Relaxed structures: AgAlSe2

In AgAlSe2, one Al atom in 10 was replaced by Ti, In or Pb. All runs used one cell of 40 atoms, in which the atoms and the lattice relaxed.

Ti substituting for Al in AgAlSe2 (I-42d), 1 in 10, spin-polarized, relaxed in r2SCAN:
{"group": "I-4", "cell": {"a": 13.391, "c": 11.05}, "sites": [["Ag", "2a", 0, 0, 0], ["Ag", "2d", 0, 0.5, 0.75], ["Ag", "8g", 0.0987, 0.6989, 0.5042], ["Ag", "8g", 0.0995, 0.2052, 0.2533], ["Al", "2b", 0, 0, 0.5], ["Al", "8g", 0.1, 0.7043, 0.9949], ["Al", "8g", 0.1001, 0.1982, 0.7493], ["Se", "8g", 0.0344, 0.3548, 0.1174], ["Se", "8g", 0.0445, 0.8391, 0.8694], ["Se", "8g", 0.0571, 0.8635, 0.3772], ["Se", "8g", 0.0673, 0.3423, 0.6269], ["Se", "8g", 0.2335, 0.7587, 0.124], ["Ti", "2c", 0, 0.5, 0.25]]}

Ti substituting for Al in AgAlSe2 (I-42d), 1 in 10, spin-polarized, relaxed in PBEsol:
{"group": "I-4", "cell": {"a": 13.177, "c": 11.129}, "sites": [["Ag", "2a", 0, 0, 0], ["Ag", "2d", 0, 0.5, 0.75], ["Ag", "8g", 0.0992, 0.6978, 0.502], ["Ag", "8g", 0.1, 0.2047, 0.2532], ["Al", "2b", 0, 0, 0.5], ["Al", "8g", 0.0997, 0.1986, 0.7491], ["Al", "8g", 0.1004, 0.7042, 0.9956], ["Se", "8g", 0.0361, 0.354, 0.1201], ["Se", "8g", 0.046, 0.8418, 0.8701], ["Se", "8g", 0.0557, 0.8605, 0.3769], ["Se", "8g", 0.0637, 0.344, 0.626], ["Se", "8g", 0.2373, 0.7577, 0.124], ["Ti", "2c", 0, 0.5, 0.25]]}

Ti substituting for Al in AgAlSe2 (I-42d), 1 in 10, spin-polarized, relaxed in r2SCAN+rVV10:
{"group": "I-4", "cell": {"a": 13.331, "c": 10.99}, "sites": [["Ag", "2a", 0, 0, 0], ["Ag", "2d", 0, 0.5, 0.75], ["Ag", "8g", 0.0984, 0.6985, 0.5039], ["Ag", "8g", 0.0996, 0.2059, 0.2541], ["Al", "2b", 0, 0, 0.5], ["Al", "8g", 0.0999, 0.198, 0.7493], ["Al", "8g", 0.1002, 0.7047, 0.9945], ["Se", "8g", 0.0346, 0.3545, 0.1174], ["Se", "8g", 0.0452, 0.8399, 0.8688], ["Se", "8g", 0.0569, 0.8629, 0.3773], ["Se", "8g", 0.0669, 0.3426, 0.627], ["Se", "8g", 0.2342, 0.7589, 0.1236], ["Ti", "2c", 0, 0.5, 0.25]]}

In substituting for Al in AgAlSe2 (I-42d), 1 in 10, relaxed in r2SCAN:
{"group": "I-4", "cell": {"a": 13.451, "c": 11.024}, "sites": [["Ag", "2a", 0, 0, 0], ["Ag", "2d", 0, 0.5, 0.75], ["Ag", "8g", 0.0977, 0.1993, 0.2534], ["Ag", "8g", 0.0991, 0.704, 0.5118], ["Al", "2b", 0, 0, 0.5], ["Al", "8g", 0.0981, 0.7034, 0.9958], ["Al", "8g", 0.1016, 0.1988, 0.7491], ["In", "2c", 0, 0.5, 0.25], ["Se", "8g", 0.0416, 0.3491, 0.1128], ["Se", "8g", 0.0419, 0.8379, 0.8704], ["Se", "8g", 0.0582, 0.8642, 0.3784], ["Se", "8g", 0.068, 0.3429, 0.6273], ["Se", "8g", 0.231, 0.7557, 0.1265]]}

In substituting for Al in AgAlSe2 (I-42d), 1 in 10, relaxed in PBEsol:
{"group": "I-4", "cell": {"a": 13.24, "c": 11.113}, "sites": [["Ag", "2a", 0, 0, 0], ["Ag", "2d", 0, 0.5, 0.75], ["Ag", "8g", 0.0969, 0.1985, 0.2517], ["Ag", "8g", 0.0999, 0.7043, 0.5112], ["Al", "2b", 0, 0, 0.5], ["Al", "8g", 0.0983, 0.7028, 0.9963], ["Al", "8g", 0.1017, 0.1992, 0.7492], ["In", "2c", 0, 0.5, 0.25], ["Se", "8g", 0.0429, 0.8403, 0.8713], ["Se", "8g", 0.0447, 0.348, 0.1131], ["Se", "8g", 0.0569, 0.8613, 0.3782], ["Se", "8g", 0.0645, 0.3443, 0.6269], ["Se", "8g", 0.234, 0.7533, 0.1274]]}

In substituting for Al in AgAlSe2 (I-42d), 1 in 10, relaxed in r2SCAN+rVV10:
{"group": "I-4", "cell": {"a": 13.393, "c": 10.958}, "sites": [["Ag", "2a", 0, 0, 0], ["Ag", "2d", 0, 0.5, 0.75], ["Ag", "8g", 0.0974, 0.1995, 0.2537], ["Ag", "8g", 0.099, 0.7042, 0.5128], ["Al", "2b", 0, 0, 0.5], ["Al", "8g", 0.0978, 0.7034, 0.9957], ["Al", "8g", 0.1016, 0.1987, 0.7491], ["In", "2c", 0, 0.5, 0.25], ["Se", "8g", 0.0422, 0.8385, 0.8702], ["Se", "8g", 0.0426, 0.3491, 0.1125], ["Se", "8g", 0.058, 0.8636, 0.3786], ["Se", "8g", 0.0677, 0.3432, 0.6274], ["Se", "8g", 0.2311, 0.7553, 0.1266]]}

Pb substituting for Al in AgAlSe2 (I-42d), 1 in 10, spin-polarized, relaxed in r2SCAN:
{"group": "I-4", "cell": {"a": 13.446, "c": 11.151}, "sites": [["Ag", "2a", 0, 0, 0], ["Ag", "2d", 0, 0.5, 0.75], ["Ag", "8g", 0.0946, 0.2026, 0.2568], ["Ag", "8g", 0.0985, 0.7058, 0.5215], ["Al", "2b", 0, 0, 0.5], ["Al", "8g", 0.0967, 0.7083, 0.9899], ["Al", "8g", 0.1029, 0.1971, 0.7482], ["Pb", "2c", 0, 0.5, 0.25], ["Se", "8g", 0.0427, 0.8423, 0.8637], ["Se", "8g", 0.0466, 0.3403, 0.0994], ["Se", "8g", 0.0586, 0.8627, 0.3821], ["Se", "8g", 0.0712, 0.343, 0.6297], ["Se", "8g", 0.227, 0.7545, 0.1272]]}

Pb substituting for Al in AgAlSe2 (I-42d), 1 in 10, spin-polarized, relaxed in PBEsol:
{"group": "I-4", "cell": {"a": 13.241, "c": 11.228}, "sites": [["Ag", "2a", 0, 0, 0], ["Ag", "2d", 0, 0.5, 0.75], ["Ag", "8g", 0.0939, 0.2013, 0.255], ["Ag", "8g", 0.0991, 0.7055, 0.5191], ["Al", "2b", 0, 0, 0.5], ["Al", "8g", 0.0972, 0.7077, 0.9908], ["Al", "8g", 0.103, 0.1978, 0.7485], ["Pb", "2c", 0, 0.5, 0.25], ["Se", "8g", 0.0435, 0.8446, 0.8653], ["Se", "8g", 0.0489, 0.339, 0.1008], ["Se", "8g", 0.0577, 0.86, 0.3816], ["Se", "8g", 0.0673, 0.3445, 0.6291], ["Se", "8g", 0.2306, 0.752, 0.1281]]}

Pb substituting for Al in AgAlSe2 (I-42d), 1 in 10, spin-polarized, relaxed in r2SCAN+rVV10:
{"group": "I-4", "cell": {"a": 13.381, "c": 11.09}, "sites": [["Ag", "2a", 0, 0, 0], ["Ag", "2d", 0, 0.5, 0.75], ["Ag", "8g", 0.094, 0.2035, 0.2575], ["Ag", "8g", 0.0984, 0.7064, 0.5234], ["Al", "2b", 0, 0, 0.5], ["Al", "8g", 0.0963, 0.7084, 0.9896], ["Al", "8g", 0.1029, 0.1969, 0.7482], ["Pb", "2c", 0, 0.5, 0.25], ["Se", "8g", 0.0432, 0.8432, 0.8631], ["Se", "8g", 0.0478, 0.3405, 0.0987], ["Se", "8g", 0.0585, 0.862, 0.3826], ["Se", "8g", 0.071, 0.3433, 0.6301], ["Se", "8g", 0.2268, 0.754, 0.1274]]}
